Relaxed structures: AuAg3

In AuAg3, every Ag atom was replaced by Cu or Zn. Each began in the structure of AuAg3, and the atoms and the lattice relaxed within its symmetry.

AuAg3 (Pmm2), relaxed in PBEsol (VASP):
{"group": "Pmm2", "cell": {"a": 2.877, "b": 4.707, "c": 4.94}, "sites": [["Ag", "1a", 0, 0, 0.0004], ["Ag", "1b", 0, 0.5, 0.3328], ["Ag", "1c", 0.5, 0, 0.4999], ["Au", "1d", 0.5, 0.5, 0.8327]]}

AuAg3 (Pmm2), relaxed in r2SCAN (VASP):
{"group": "Pmm2", "cell": {"a": 2.912, "b": 4.755, "c": 5.028}, "sites": [["Ag", "1a", 0, 0, 0.0016], ["Ag", "1b", 0, 0.5, 0.3318], ["Ag", "1c", 0.5, 0, 0.5007], ["Au", "1d", 0.5, 0.5, 0.8317]]}

AuAg3 (Pmm2), relaxed in SCAN+rVV10 (VASP):
{"group": "Pmm2", "cell": {"a": 2.869, "b": 4.727, "c": 4.971}, "sites": [["Ag", "1a", 0, 0, 0.0031], ["Ag", "1b", 0, 0.5, 0.33], ["Ag", "1c", 0.5, 0, 0.5028], ["Au", "1d", 0.5, 0.5, 0.83]]}

AuAg3 (Pmm2), relaxed in AM05 (SIESTA):
{"group": "Pmm2", "cell": {"a": 2.891, "b": 4.723, "c": 4.967}, "sites": [["Ag", "1a", 0, 0, 0.0002], ["Ag", "1b", 0, 0.5, 0.3331], ["Ag", "1c", 0.5, 0, 0.4996], ["Au", "1d", 0.5, 0.5, 0.8329]]}

AuCu3 (Pmm2), relaxed in PBEsol (VASP):
{"group": "Pmm2", "cell": {"a": 2.724, "b": 4.256, "c": 4.473}, "sites": [["Au", "1d", 0.5, 0.5, 0.8362], ["Cu", "1a", 0, 0, 0.0079], ["Cu", "1b", 0, 0.5, 0.3374], ["Cu", "1c", 0.5, 0, 0.4844]]}

AuCu3 (Pmm2), relaxed in r2SCAN (VASP):
{"group": "Pmm2", "cell": {"a": 2.759, "b": 4.272, "c": 4.485}, "sites": [["Au", "1d", 0.5, 0.5, 0.8372], ["Cu", "1a", 0, 0, 0.0083], ["Cu", "1b", 0, 0.5, 0.3383], ["Cu", "1c", 0.5, 0, 0.482]]}

AuZn3 (Pmm2), relaxed in r2SCAN (VASP):
{"group": "Pmm2", "cell": {"a": 2.886, "b": 4.349, "c": 4.776}, "sites": [["Au", "1d", 0.5, 0.5, 0.8305], ["Zn", "1a", 0, 0, 0.008], ["Zn", "1b", 0, 0.5, 0.3367], ["Zn", "1c", 0.5, 0, 0.4907]]}

AuZn3 (Pmm2), relaxed in SCAN+rVV10 (VASP):
{"group": "Pmm2", "cell": {"a": 2.856, "b": 4.295, "c": 4.705}, "sites": [["Au", "1d", 0.5, 0.5, 0.8289], ["Zn", "1a", 0, 0, 0.009], ["Zn", "1b", 0, 0.5, 0.3361], ["Zn", "1c", 0.5, 0, 0.4918]]}

AuZn3 (Pmm2), relaxed in AM05 (SIESTA):
{"group": "Pmm2", "cell": {"a": 2.831, "b": 4.327, "c": 4.706}, "sites": [["Au", "1d", 0.5, 0.5, 0.8322], ["Zn", "1a", 0, 0, 0.0092], ["Zn", "1b", 0, 0.5, 0.3364], ["Zn", "1c", 0.5, 0, 0.4879]]}

AuZn3 (Pmm2), held on the lattice of AuAg3, relaxed in PBEsol (VASP):
{"group": "Pmm2", "cell": {"a": 2.877, "b": 4.707, "c": 4.94}, "sites": [["Au", "1d", 0.5, 0.5, 0.8288], ["Zn", "1a", 0, 0, 0.0062], ["Zn", "1b", 0, 0.5, 0.333], ["Zn", "1c", 0.5, 0, 0.4978]]}

AuZn3 (Pmm2), held on the lattice of AuAg3, relaxed in r2SCAN (VASP):
{"group": "Pmm2", "cell": {"a": 2.912, "b": 4.755, "c": 5.027}, "sites": [["Au", "1d", 0.5, 0.5, 0.8289], ["Zn", "1a", 0, 0, 0.0059], ["Zn", "1b", 0, 0.5, 0.3341], ["Zn", "1c", 0.5, 0, 0.4968]]}
